Relaxed structures: LaScTa2O8

In LaScTa2O8, every La atom was replaced by Al, Y or Lu. Each began in the structure of LaScTa2O8, and the atoms and the lattice relaxed within its symmetry.

YScTa2O8 (I-4), held on the lattice of LaScTa2O8, relaxed in PBE (VASP):
{"group": "I-4", "cell": {"a": 5.257, "c": 11.107}, "sites": [["O", "8g", 0.1713, 0.7558, 0.1596], ["O", "8g", 0.1836, 0.2546, 0.5859], ["Sc", "2a", 0, 0, 0], ["Ta", "2b", 0, 0, 0.5], ["Ta", "2c", 0, 0.5, 0.25], ["Y", "2d", 0, 0.5, 0.75]]}
